Relaxed structures: WMoSe4

The amount of Bi in WMoSe4 was varied, by putting it in place of one Se atom (next to 2 Mo and 1 W) in cells of 24 and 12 atoms. In each cell the atoms and the lattice relaxed.

WMoSe4 (Pmmn), relaxed in r2SCAN+D3(BJ) (VASP):
{"group": "Pmmn", "origin": 2, "cell": {"a": 3.301, "b": 13.037, "c": 5.719}, "sites": [["Mo", "2a", 0.25, 0.25, 0.5822], ["Se", "4e", 0.25, 0.1227, 0.9167], ["Se", "4e", 0.25, 0.6225, 0.5835], ["W", "2b", 0.25, 0.75, 0.9155]]}

Bi substituting for Se (next to 2 Mo and 1 W) in WMoSe4 (Pmmn), 6.25% Bi, spin-polarized, relaxed in r2SCAN+D3(BJ) (VASP):
24
Lattice="-6.6132 0 0 3.3066 0.0008 5.7267 0 13.2946 0.0016" pbc="T T T"
Se -3.307 1.712 0.476
Se 0 1.707 0.479
W 0 6.542 0.506
W -3.307 6.566 0.492
Se -3.307 11.679 0.478
Se 0 11.689 0.468
Mo 0 0.042 2.392
Mo -3.307 0.053 2.388
Se -3.307 4.897 2.383
Se 0 4.9 2.39
Se -3.307 8.231 2.376
Bi 0 8.696 2.396
Se -1.651 1.71 3.339
Se 1.651 1.71 3.339
Mo -1.645 6.553 3.319
Mo 1.645 6.553 3.319
Se -1.663 11.686 3.348
Se 1.663 11.686 3.348
W -1.65 0.053 5.244
W 1.65 0.053 5.244
Se -1.652 4.907 5.249
Se 1.652 4.907 5.249
Se -1.651 8.212 5.257
Se 1.651 8.212 5.257

Bi substituting for Se (next to 2 Mo and 1 W) in WMoSe4 (Pmmn), 6.25% Bi, spin-polarized, relaxed in rev-vdW-DF2 (VASP):
24
Lattice="-6.6182 0 0 3.3091 0.0009 5.7248 0 13.3226 0.0019" pbc="T T T"
Se -3.309 1.736 0.478
Se 0 1.73 0.481
W -3.309 6.58 0.491
W 0 6.555 0.506
Se -3.309 11.685 0.48
Se 0 11.696 0.469
Mo 0 0.041 2.391
Mo -3.309 0.054 2.386
Se -3.309 4.887 2.386
Se 0 4.893 2.391
Se -3.309 8.266 2.376
Bi 0 8.729 2.398
Se -1.652 1.731 3.336
Se 1.652 1.731 3.336
Mo -1.65 6.566 3.317
Mo 1.65 6.566 3.317
Se -1.665 11.695 3.346
Se 1.665 11.695 3.346
W -1.651 0.054 5.244
W 1.651 0.054 5.244
Se -1.655 4.898 5.246
Se 1.655 4.898 5.246
Se -1.651 8.248 5.252
Se 1.651 8.248 5.252

Bi substituting for Se (next to 2 Mo and 1 W) in WMoSe4 (Pmmn), 12.5% Bi, relaxed in r2SCAN+D3(BJ) (VASP):
12
Lattice="-3.3039 0 0 0 -0.0001 -5.7215 0 -13.5542 0.0003" pbc="T T T"
Se 0 -1.577 -5.256
Se 0 -11.806 -5.246
W 0 -6.961 -5.166
Bi 0 -4.753 -3.353
Mo 0 -13.473 -3.336
Se 0 -8.624 -3.328
Se -1.652 -11.808 -2.388
Mo -1.652 -6.952 -2.438
Se -1.652 -1.574 -2.378
W -1.652 -13.464 -0.484
Se -1.652 -8.579 -0.49
Se -1.652 -5.31 -0.465

Bi substituting for Se (next to 2 Mo and 1 W) in WMoSe4 (Pmmn), 12.5% Bi, relaxed in rev-vdW-DF2 (VASP):
12
Lattice="-3.2865 0 0 0 0.0001 -5.7519 0 -13.5615 0.0007" pbc="T T T"
Se 0 -11.794 -5.262
W 0 -6.951 -5.251
Se 0 -1.601 -5.274
Se 0 -8.625 -3.354
Bi 0 -4.742 -3.374
Mo 0 -13.483 -3.349
Se -1.643 -11.796 -2.394
Mo -1.643 -6.966 -2.405
Se -1.643 -1.596 -2.383
W -1.643 -13.473 -0.481
Se -1.643 -8.629 -0.493
Se -1.643 -5.274 -0.485
